Relaxed structures: YInO3

In YInO3, one In atom in 6 was replaced by Pd or W. All runs used one cell of 30 atoms, in which the atoms and the lattice relaxed.

Pd substituting for In in YInO3 (P63cm), 1 in 6, spin-polarized, relaxed in HSE06:
30
Lattice="6.3145 0 -0.0033 -3.1572 5.4039 0.0016 -0.0063 0 12.1469" pbc="T T T"
Y 3.166 1.795 0.398
Y 0.009 3.609 0.399
O -0.952 1.67 1.142
O 2.206 3.733 1.14
O 1.906 0 1.222
O 3.191 1.745 2.867
O 0.033 3.659 2.869
Pd 2.064 0 3.212
In -1.041 1.82 3.22
In 2.116 3.584 3.219
O 6.277 0 3.624
O 2.252 0 5.193
O -1.144 1.972 5.279
O 2.013 3.432 5.278
Y 6.31 0 5.984
Y 3.153 1.805 6.417
Y -0.005 3.598 6.419
O 4.356 0 7.188
O 0.974 1.649 7.202
O -2.183 3.755 7.204
O 3.145 1.805 8.963
O -0.012 3.599 8.965
In 4.198 0 9.29
In 1.05 1.798 9.296
In -2.107 3.605 9.297
O 6.287 0 9.673
O 4.02 0 11.371
O 1.153 1.936 11.368
O -2.004 3.468 11.37
Y -0.007 0 12.106

Pd substituting for In in YInO3 (P63cm), 1 in 6, spin-polarized, relaxed in PBEsol:
30
Lattice="6.3096 0 -0.0053 -3.1548 5.3847 0.0027 -0.0102 0 12.1372" pbc="T T T"
Y 3.163 1.783 0.407
Y 0.008 3.601 0.409
O -0.943 1.662 1.136
O 2.211 3.723 1.133
O 1.886 0 1.211
O 3.202 1.726 2.832
O 0.047 3.659 2.835
Pd 2.024 0 3.22
In -1.031 1.83 3.22
In 2.123 3.554 3.217
O 6.282 0 3.641
O 2.239 0 5.207
O -1.146 1.965 5.283
O 2.008 3.42 5.28
Y 6.304 0 5.981
Y 3.145 1.796 6.419
Y -0.01 3.589 6.422
O 4.357 0 7.175
O 0.968 1.643 7.191
O -2.187 3.741 7.193
O 3.136 1.797 8.919
O -0.019 3.588 8.921
In 4.19 0 9.286
In 1.046 1.794 9.292
In -2.109 3.59 9.295
O 6.276 0 9.687
O 4.007 0 11.372
O 1.155 1.938 11.368
O -2 3.447 11.371
Y -0.006 0 12.094

Pd substituting for In in YInO3 (P63cm), 1 in 6, spin-polarized, relaxed in r2SCAN:
30
Lattice="6.3274 0 -0.0048 -3.1637 5.4102 0.0024 -0.0091 0 12.1842" pbc="T T T"
Y 3.173 1.796 0.402
Y 0.01 3.614 0.404
O -0.948 1.667 1.146
O 2.215 3.743 1.143
O 1.901 0 1.215
O 3.206 1.752 2.862
O 0.042 3.658 2.865
Pd 2.049 0 3.226
In -1.04 1.829 3.231
In 2.124 3.581 3.228
O 6.287 0 3.642
O 2.253 0 5.223
O -1.15 1.976 5.296
O 2.013 3.434 5.294
Y 6.32 0 6.002
Y 3.156 1.807 6.442
Y -0.008 3.603 6.444
O 4.368 0 7.212
O 0.971 1.649 7.227
O -2.192 3.761 7.229
O 3.148 1.806 8.979
O -0.015 3.604 8.981
In 4.204 0 9.319
In 1.05 1.801 9.325
In -2.113 3.609 9.328
O 6.297 0 9.707
O 4.02 0 11.404
O 1.157 1.945 11.402
O -2.006 3.465 11.404
Y -0.009 0 12.136

Pd substituting for In in YInO3 (P63cm), 1 in 6, spin-polarized, relaxed in r2SCAN+D3(BJ)-ATM:
30
Lattice="6.3155 0 -0.0051 -3.1578 5.3965 0.0025 -0.0098 0 12.1678" pbc="T T T"
Y 3.168 1.791 0.401
Y 0.01 3.605 0.404
O -0.945 1.662 1.145
O 2.213 3.734 1.142
O 1.893 0 1.213
O 3.202 1.744 2.857
O 0.044 3.653 2.86
Pd 2.041 0 3.223
In -1.036 1.827 3.227
In 2.122 3.569 3.224
O 6.275 0 3.637
O 2.249 0 5.217
O -1.15 1.973 5.289
O 2.008 3.424 5.286
Y 6.307 0 5.993
Y 3.149 1.802 6.434
Y -0.009 3.594 6.437
O 4.362 0 7.202
O 0.968 1.643 7.218
O -2.19 3.753 7.22
O 3.141 1.802 8.964
O -0.017 3.595 8.967
In 4.195 0 9.307
In 1.048 1.797 9.313
In -2.11 3.6 9.315
O 6.284 0 9.695
O 4.011 0 11.389
O 1.156 1.942 11.387
O -2.002 3.454 11.389
Y -0.009 0 12.118

W substituting for In in YInO3 (P63cm), 1 in 6, spin-polarized, relaxed in HSE06:
30
Lattice="6.3013 0 0.0765 -3.1507 5.3836 -0.0382 0.1496 0 12.2107" pbc="T T T"
Y 3.09 1.805 0.422
Y -0.06 3.579 0.384
O 5.259 1.662 1.2
O 2.108 3.721 1.162
O 1.931 0 1.252
O 2.779 1.833 2.998
O -0.372 3.55 2.96
W 2.4 0 3.268
In 5.08 1.455 3.305
In 1.929 3.929 3.266
O 0.513 0 3.635
O 2.512 0 5.244
O -0.98 1.911 5.284
O 2.171 3.473 5.323
Y 0.165 0 6.015
Y 3.329 1.82 6.498
Y 0.179 3.564 6.46
O 1.141 1.638 7.244
O -2.01 3.746 7.206
O 4.514 0 7.303
O 3.276 1.809 9.044
O 0.126 3.574 9.006
In -1.963 3.596 9.312
In 4.328 0 9.388
In 1.187 1.787 9.351
O 6.416 0 9.796
O 1.257 1.922 11.432
O 4.139 0 11.454
O 4.407 3.462 11.471
Y 6.395 0 12.238

W substituting for In in YInO3 (P63cm), 1 in 6, spin-polarized, relaxed in PBEsol:
30
Lattice="6.2984 0 0.0896 -3.1492 5.3719 -0.0448 0.175 0 12.2169" pbc="T T T"
Y 3.082 1.812 0.433
Y -0.067 3.56 0.388
O 5.247 1.646 1.22
O 2.098 3.726 1.175
O 1.903 0 1.292
O -0.34 3.55 2.907
O 2.809 1.822 2.952
W 2.382 0 3.256
In 5.079 1.454 3.327
In 1.93 3.917 3.283
O 0.55 0 3.696
O 2.561 0 5.218
O -0.959 1.925 5.277
O 2.19 3.447 5.322
Y 0.177 0 6.039
Y 3.349 1.818 6.522
Y 0.2 3.554 6.477
O 1.16 1.63 7.222
O -1.989 3.742 7.177
O 4.535 0 7.287
O 3.294 1.807 9.018
O 0.145 3.564 8.973
In -1.942 3.59 9.319
In 4.338 0 9.407
In 1.207 1.782 9.364
O 6.422 0 9.845
O 4.141 0 11.503
O 1.275 1.921 11.477
O 4.425 3.451 11.522
Y 6.392 0 12.242

W substituting for In in YInO3 (P63cm), 1 in 6, spin-polarized, relaxed in r2SCAN:
30
Lattice="6.3088 0 0.0799 -3.1544 5.3896 -0.0399 0.1561 0 12.2407" pbc="T T T"
Y 3.091 1.806 0.432
Y -0.063 3.584 0.392
O 5.265 1.66 1.207
O 2.11 3.73 1.167
O 1.908 0 1.26
O 2.79 1.84 2.995
O -0.364 3.55 2.955
W 2.41 0 3.273
In 5.092 1.46 3.316
In 1.938 3.929 3.277
O 0.516 0 3.648
O 2.52 0 5.258
O -0.976 1.921 5.297
O 2.178 3.469 5.336
Y 0.174 0 6.026
Y 3.338 1.822 6.523
Y 0.183 3.568 6.483
O -2.01 3.755 7.224
O 4.531 0 7.323
O 1.144 1.635 7.264
O 0.131 3.579 9.014
O 3.285 1.811 9.054
In -1.961 3.6 9.337
In 4.338 0 9.415
In 1.194 1.789 9.377
O 6.426 0 9.834
O 4.138 0 11.486
O 1.265 1.932 11.462
O 4.42 3.457 11.502
Y 6.406 0 12.266

W substituting for In in YInO3 (P63cm), 1 in 6, spin-polarized, relaxed in r2SCAN+D3(BJ)-ATM:
30
Lattice="6.2956 0 0.0811 -3.1478 5.378 -0.0406 0.1585 0 12.2208" pbc="T T T"
Y 3.084 1.803 0.434
Y -0.063 3.575 0.393
O 5.253 1.655 1.206
O 2.105 3.723 1.166
O 1.9 0 1.259
O -0.366 3.537 2.949
O 2.782 1.841 2.99
W 2.407 0 3.266
In 5.078 1.456 3.314
In 1.93 3.922 3.273
O 0.511 0 3.64
O 2.519 0 5.247
O -0.97 1.92 5.289
O 2.178 3.458 5.329
Y 0.176 0 6.014
Y 3.334 1.818 6.514
Y 0.186 3.56 6.473
O -2.003 3.75 7.212
O 4.527 0 7.311
O 1.145 1.628 7.253
O 3.281 1.807 9.038
O 0.134 3.571 8.998
In -1.954 3.593 9.321
In 4.331 0 9.4
In 1.194 1.785 9.362
O 6.415 0 9.821
O 1.266 1.93 11.444
O 4.129 0 11.469
O 4.414 3.448 11.485
Y 6.395 0 12.247
